Relaxed structures: MnNi3

Films of MnNi3 with (111) faces were cut to different thicknesses. Each has the bulk's composition, and bare surfaces. The in-plane lattice was held at the bulk's, and all atoms relaxed.

The (111) surface of MnNi3 (Pm-3m), 4.0 Å film, spin-polarized, relaxed in PBEsol (GPAW):
8
Lattice="4.9622 0 0 -2.4811 4.2974 0 0 0 15.0229" pbc="T T F"
Mn 2.481 1.432 6.409
Ni 0 1.45 6.555
Ni -1.225 3.572 6.555
Ni 1.225 3.572 6.555
Ni 1.256 0.725 8.468
Ni 3.706 0.725 8.468
Ni 2.481 2.847 8.468
Mn 0 2.865 8.613
